Relaxed structures: MoCoNi3Si7

One point defect at a time was put into MoCoNi3Si7: Mo-on-Si antisite (site 7 of 7); Co interstitial. The perfect cell has 36 atoms. Its lattice was held, and the atoms relaxed.

MoCoNi3Si7 (R3m), relaxed in r2SCAN:
{"group": "R3m", "cell": {"a": 3.78, "c": 38.46}, "sites": [["Co", "3a", 0, 0, 0.7463], ["Mo", "3a", 0, 0, 0.4365], ["Ni", "3a", 0, 0, 0.2516], ["Ni", "3a", 0, 0, 0.503], ["Ni", "3a", 0, 0, 0.9992], ["Si", "3a", 0, 0, 0.0606], ["Si", "3a", 0, 0, 0.1904], ["Si", "3a", 0, 0, 0.3119], ["Si", "3a", 0, 0, 0.563], ["Si", "3a", 0, 0, 0.6872], ["Si", "3a", 0, 0, 0.8111], ["Si", "3a", 0, 0, 0.9389]]}

MoCoNi3Si7 (R3m), relaxed in PBEsol:
{"group": "R3m", "cell": {"a": 3.778, "c": 38.434}, "sites": [["Co", "3a", 0, 0, 0.7466], ["Mo", "3a", 0, 0, 0.4365], ["Ni", "3a", 0, 0, 0.2516], ["Ni", "3a", 0, 0, 0.5026], ["Ni", "3a", 0, 0, 0.9995], ["Si", "3a", 0, 0, 0.0611], ["Si", "3a", 0, 0, 0.1901], ["Si", "3a", 0, 0, 0.312], ["Si", "3a", 0, 0, 0.5628], ["Si", "3a", 0, 0, 0.6874], ["Si", "3a", 0, 0, 0.8107], ["Si", "3a", 0, 0, 0.9389]]}

A neutral Mo-on-Si antisite (site 7 of 7) in MoCoNi3Si7 (R3m), 36-atom cell, relaxed in r2SCAN:
36
Lattice="5.6703 -3.2737 0 5.6703 3.2737 0 -1.8901 1.0912 12.8202" pbc="T T T"
Si 3.78 -2.182 0.812
Si 1.89 1.091 0.812
Mo 5.67 1.091 0.816
Si 3.796 0.01 2.348
Si 7.545 0.009 2.349
Si 5.67 3.255 2.348
Ni 3.78 -2.182 3.147
Ni 1.889 1.091 3.147
Ni 5.671 1.091 3.246
Si 1.911 -1.079 4.005
Si 5.67 -1.116 4.005
Si 3.759 2.195 4.003
Si 3.78 -2.183 5.5
Si 1.89 1.091 5.5
Si 5.671 1.091 5.521
Ni 1.901 -1.086 6.309
Ni 5.671 -1.103 6.309
Ni 3.77 2.188 6.306
Si 3.786 0.003 7.261
Si 7.556 0.003 7.261
Si 5.67 3.267 7.261
Mo 5.67 -1.09 8.849
Mo 3.781 2.182 8.845
Mo 7.56 2.182 8.849
Co 3.783 0.011 9.741
Co 7.566 -0.003 9.74
Co 5.662 3.266 9.741
Si 3.78 -2.167 10.47
Si 1.877 1.084 10.47
Si 5.684 1.084 10.474
Si 3.781 0.027 12.039
Si 7.583 -0.013 12.039
Si 5.647 3.26 12.039
Ni 3.78 -2.112 12.81
Ni 1.829 1.056 12.81
Ni 5.731 1.056 12.813

A neutral Mo-on-Si antisite (site 7 of 7) in MoCoNi3Si7 (R3m), 36-atom cell, relaxed in PBEsol:
36
Lattice="5.6665 -3.2715 0 5.6665 3.2715 0 -1.8888 1.0905 12.8112" pbc="T T T"
Si 3.778 -2.181 0.809
Si 1.888 1.09 0.809
Mo 5.666 1.091 0.812
Si 3.801 0.014 2.337
Si 7.532 0.014 2.339
Si 5.666 3.244 2.337
Ni 3.778 -2.18 3.143
Ni 1.888 1.09 3.143
Ni 5.666 1.091 3.249
Si 1.912 -1.077 4.006
Si 5.666 -1.117 4.006
Si 3.754 2.194 4.005
Si 3.778 -2.182 5.504
Si 1.889 1.091 5.504
Si 5.666 1.091 5.527
Ni 1.9 -1.085 6.317
Ni 5.667 -1.103 6.317
Ni 3.767 2.187 6.317
Si 3.784 0.002 7.271
Si 7.549 0.004 7.271
Si 5.668 3.265 7.271
Mo 1.888 -1.091 8.844
Mo 5.667 -1.09 8.844
Mo 3.779 2.18 8.841
Co 3.78 0.013 9.73
Co 7.563 -0.004 9.728
Co 5.656 3.263 9.73
Si 3.778 -2.164 10.448
Si 1.874 1.082 10.448
Si 5.682 1.082 10.452
Si 3.778 0.035 12.031
Si 7.584 -0.017 12.031
Si 5.637 3.254 12.031
Ni 3.777 -2.11 12.788
Ni 1.827 1.055 12.788
Ni 5.728 1.055 12.791

A neutral Co interstitial in MoCoNi3Si7 (R3m), 36-atom cell, relaxed in r2SCAN:
37
Lattice="5.6703 -3.2737 0 5.6703 3.2737 0 -1.8901 1.0912 12.8202" pbc="T T T"
Ni 3.784 -0.062 0.011
Ni 7.56 -0.053 0.012
Ni 5.666 3.211 0.014
Si 1.891 1.032 0.76
Si 5.669 1.03 0.797
Si 9.451 1.032 0.796
Si 3.784 -0.068 2.313
Si 7.561 -0.053 2.312
Si 5.667 3.206 2.315
Ni 1.89 1.031 3.041
Ni 5.669 1.027 3.109
Ni 9.452 1.027 3.109
Si 3.797 2.129 3.949
Si 5.653 -1.145 3.95
Si 7.561 2.089 3.968
Si 1.89 0.98 5.238
Si 5.698 1.04 5.477
Si 9.423 1.04 5.477
Ni 5.638 -1.143 6.232
Ni 3.812 2.13 6.231
Co 7.561 2.103 6.258
Si 3.847 -0.102 7.25
Si 7.561 0.047 7.259
Ni 1.89 1.069 7.333
Si 5.603 3.172 7.25
Mo 5.666 -1.147 8.853
Mo 3.784 2.126 8.852
Mo 7.561 2.134 8.851
Co 3.78 -0.059 9.772
Co 7.558 -0.052 9.77
Co 5.672 3.219 9.769
Si 1.892 1.038 10.475
Si 5.671 1.037 10.485
Si 9.447 1.033 10.486
Si 3.781 -0.061 12.023
Si 7.56 -0.057 12.022
Si 5.67 3.215 12.021

A neutral Co interstitial in MoCoNi3Si7 (R3m), 36-atom cell, relaxed in PBEsol:
37
Lattice="5.6665 -3.2715 0 5.6665 3.2715 0 -1.8888 1.0905 12.8112" pbc="T T T"
Ni 3.782 -0.062 0.003
Ni 7.555 -0.052 0.004
Ni 5.663 3.209 0.005
Si 1.889 1.032 0.756
Si 5.665 1.03 0.794
Si 9.445 1.031 0.793
Si 3.78 -0.067 2.312
Si 7.555 -0.054 2.31
Si 5.664 3.204 2.313
Ni 1.889 1.031 3.04
Ni 5.665 1.026 3.108
Ni 9.446 1.026 3.108
Si 5.649 -1.144 3.951
Si 3.795 2.128 3.95
Si 7.556 2.088 3.968
Si 1.889 0.981 5.246
Si 5.693 1.039 5.482
Si 9.418 1.039 5.482
Ni 5.642 -1.146 6.238
Ni 3.801 2.125 6.236
Co 7.556 2.109 6.26
Si 3.846 -0.106 7.257
Si 7.555 0.05 7.265
Si 5.597 3.165 7.257
Ni 1.888 1.066 7.352
Mo 5.656 -1.143 8.846
Mo 3.788 2.128 8.845
Mo 7.556 2.126 8.843
Co 3.777 -0.057 9.76
Co 7.553 -0.054 9.757
Co 5.669 3.218 9.757
Si 1.891 1.038 10.447
Si 5.668 1.037 10.46
Si 9.441 1.032 10.461
Si 3.778 -0.06 12.009
Si 7.555 -0.058 12.007
Si 5.667 3.214 12.007
